Relaxed structures: Sn3S4Se2

The amount of P in a sheet of Sn3S4Se2 was varied, by putting it in place of one Se atom in cells of 27 and 18 atoms. In each cell the atoms and the in-plane lattice relaxed.

A sheet of Sn3S4Se2, relaxed in r2SCAN (VASP):
9
Lattice="9.8467 -0.0008 0 -0.7057 3.6613 0 0 0 16.2189" pbc="T T F"
Se 4.914 2.846 6.506
S 2.086 0.402 6.67
S 8.464 1.631 6.654
Sn 0 0 8.109
Sn 6.366 1.227 8.098
Sn 2.775 2.433 8.121
S 7.055 3.259 9.549
S 0.677 2.029 9.564
Se 4.227 0.815 9.713

A sheet of Sn3S4Se2, relaxed in PBEsol (VASP):
9
Lattice="9.7738 -0.0006 0 -0.7004 3.634 0 0 0 16.2189" pbc="T T F"
Se 4.881 2.825 6.495
S 8.398 1.619 6.645
S 2.07 0.399 6.652
Sn 0 0 8.109
Sn 6.317 1.218 8.107
Sn 2.756 2.416 8.112
S 0.676 2.015 9.574
S 7.003 3.234 9.567
Se 4.192 0.808 9.724

P substituting for Se in a sheet of Sn3S4Se2, 16.7% P, relaxed in r2SCAN (VASP):
27
Lattice="8.4986 7.2491 0 -10.5841 3.571 0 0 0 16.2189" pbc="T T F"
Se -4.917 2.771 6.468
Se -5.621 6.42 6.468
Se 4.244 6.429 6.52
S -8.557 3.962 6.551
S -1.407 1.613 6.652
S 1.397 4.001 6.669
S -2.119 5.203 6.718
S 0.699 7.625 6.669
S -2.792 8.8 6.652
Sn -7.103 2.446 8.044
Sn -7.77 5.91 8.044
Sn -3.483 1.214 8.137
Sn -0.698 3.599 8.138
Sn 2.089 6.014 8.097
Sn -1.396 7.22 8.138
Sn 8.49 7.247 8.083
Sn -4.868 8.399 8.137
Sn -4.23 4.796 8.209
S 0.712 1.984 9.545
S -0.687 9.243 9.545
S -2.755 3.181 9.608
P -6.329 4.391 9.648
S 0.021 5.615 9.582
S -3.461 6.842 9.608
S 6.413 6.847 9.561
Se 3.568 4.404 9.732
Se 2.864 8.057 9.732

P substituting for Se in a sheet of Sn3S4Se2, 16.7% P, relaxed in PBEsol (VASP):
27
Lattice="8.4441 7.1859 0 -10.5101 3.5325 0 0 0 16.2189" pbc="T T F"
Se -4.877 2.744 6.454
S -8.509 3.918 6.525
Se -5.573 6.358 6.454
Se 4.221 6.372 6.509
S -1.404 1.598 6.644
S 1.383 3.965 6.649
S 0.692 7.551 6.649
S -2.775 8.713 6.644
S -2.115 5.151 6.714
Sn -7.052 2.421 8.028
Sn -7.713 5.849 8.028
Sn -3.459 1.202 8.147
Sn -0.69 3.564 8.141
Sn 2.08 5.959 8.092
Sn -1.382 7.153 8.141
Sn 8.436 7.184 8.085
Sn -4.831 8.317 8.147
Sn -4.199 4.749 8.222
S 0.721 1.967 9.555
S -2.729 3.151 9.632
S 0.032 5.564 9.594
S -3.428 6.779 9.632
S 6.377 6.787 9.582
S -0.666 9.16 9.555
P -6.296 4.345 9.653
Se 3.544 4.358 9.74
Se 2.844 7.99 9.74

P substituting for Se in a sheet of Sn3S4Se2, 25% P, spin-polarized, relaxed in r2SCAN (VASP):
18
Lattice="9.8981 0.0529 0 -1.379 7.1503 0 0 0 16.2189" pbc="T T F"
Se 4.96 2.835 6.442
Se 4.283 6.359 6.44
S 2.031 0.398 6.576
S 8.451 1.638 6.7
S 1.421 3.977 6.679
S 7.821 5.203 6.657
Sn 9.89 0.053 8.108
Sn 2.82 2.34 8.078
Sn -0.686 3.574 8.139
Sn 5.735 4.809 8.13
Sn 2.109 6.028 8.072
Sn 6.36 1.226 8.21
S 0.707 1.981 9.572
S 7.127 3.254 9.607
S 0.025 5.578 9.565
S 6.451 6.776 9.596
P 4.266 0.822 9.663
Se 3.591 4.403 9.736

P substituting for Se in a sheet of Sn3S4Se2, 25% P, spin-polarized, relaxed in PBEsol (VASP):
18
Lattice="9.8273 0.0577 0 -1.3652 7.0775 0 0 0 16.2189" pbc="T T F"
Se 4.928 2.812 6.431
Se 4.261 6.295 6.426
S 2.006 0.395 6.552
S 7.759 5.152 6.648
S 8.377 1.624 6.693
S 1.406 3.934 6.656
Sn 9.82 0.058 8.111
Sn 2.805 2.317 8.067
Sn -0.679 3.539 8.141
Sn 5.695 4.763 8.144
Sn 2.1 5.969 8.053
Sn 6.315 1.217 8.221
S 0.714 1.964 9.583
S 7.084 3.227 9.632
S 0.042 5.526 9.575
S 6.416 6.712 9.621
P 4.229 0.81 9.671
Se 3.562 4.362 9.745
